Relaxed structures: Hf3ZrCN3

One point defect at a time was put into Hf3ZrCN3: N vacancy (site 1 of 3); Hf vacancy (site 2 of 3); Zr-on-Hf antisite (site 3 of 3). The perfect cell has 32 atoms. Its lattice was held, and the atoms relaxed.

Hf3ZrCN3 (R3m), relaxed in PBE (VASP):
{"group": "R3m", "cell": {"a": 3.24, "c": 31.75}, "sites": [["C", "3a", 0, 0, 0.8738], ["Hf", "3a", 0, 0, 0.0008], ["Hf", "3a", 0, 0, 0.5004], ["Hf", "3a", 0, 0, 0.7493], ["N", "3a", 0, 0, 0.1231], ["N", "3a", 0, 0, 0.3752], ["N", "3a", 0, 0, 0.628], ["Zr", "3a", 0, 0, 0.2495]]}

A neutral N vacancy (site 1 of 3) in Hf3ZrCN3 (R3m), 32-atom cell, relaxed in PBE (VASP):
{"group": "R3m", "cell": {"a": 6.48, "c": 31.75}, "sites": [["C", "3a", 0, 0, 0.1262], ["C", "9b", 0, 0.5, 0.1262], ["Hf", "3a", 0, 0, 0.2508], ["Hf", "3a", 0, 0, 0.4997], ["Hf", "3a", 0, 0, 0.9992], ["Hf", "9b", 0.0059, 0.503, 0], ["Hf", "9b", 0.1673, 0.3347, "5/6"], ["Hf", "9b", 0.1696, 0.3391, 0.5834], ["N", "3a", 0, 0, 0.3716], ["N", "3a", 0, 0, 0.8771], ["N", "9b", 0.0002, 0.5001, 0.6248], ["N", "9b", 0.0005, 0.5002, 0.3723], ["N", "9b", 0.0007, 0.5004, 0.8765], ["Zr", "3a", 0, 0, 0.7505], ["Zr", "9b", 0.0015, 0.5008, 0.7501]]}

A neutral Hf vacancy (site 2 of 3) in Hf3ZrCN3 (R3m), 32-atom cell, relaxed in PBE (VASP):
{"group": "R3m", "cell": {"a": 6.48, "c": 31.75}, "sites": [["C", "3a", 0, 0, 0.6268], ["C", "9b", 0.1679, 0.3359, 0.9595], ["Hf", "3a", 0, 0, 0.5013], ["Hf", "3a", 0, 0, 0.9987], ["Hf", "9b", 0.0026, 0.5013, 0.7497], ["Hf", "9b", 0.006, 0.503, 0.4974], ["Hf", "9b", 0.1692, 0.3385, 0.335], ["N", "3a", 0, 0, 0.1241], ["N", "3a", 0, 0, 0.3773], ["N", "3a", 0, 0, 0.8714], ["N", "9b", 0.0039, 0.502, 0.8719], ["N", "9b", 0.0165, 0.5083, 0.1267], ["N", "9b", 0.1749, 0.3498, 0.7089], ["Zr", "3a", 0, 0, 0.2505], ["Zr", "9b", 0.0001, 0.5001, 0.2506]]}

A neutral Zr-on-Hf antisite (site 3 of 3) in Hf3ZrCN3 (R3m), 32-atom cell, relaxed in PBE (VASP):
{"group": "R3m", "cell": {"a": 6.48, "c": 31.75}, "sites": [["C", "3a", 0, 0, 0.1262], ["C", "9b", 0.1677, 0.3353, 0.4592], ["Hf", "3a", 0, 0, 0.2508], ["Hf", "3a", 0, 0, 0.9992], ["Hf", "9b", 0.0003, 0.5002, 0.2507], ["Hf", "9b", 0.1667, 0.3334, 0.833], ["Hf", "9b", 0.1668, 0.3336, 0.3325], ["N", "3a", 0, 0, 0.372], ["N", "3a", 0, 0, 0.6248], ["N", "3a", 0, 0, 0.8769], ["N", "9b", 0.0004, 0.5002, 0.6249], ["N", "9b", 0.0041, 0.5021, 0.8773], ["N", "9b", 0.1668, 0.3336, 0.7052], ["Zr", "3a", 0, 0, 0.4998], ["Zr", "3a", 0, 0, 0.7504], ["Zr", "9b", 0.1668, 0.3335, 0.0838]]}
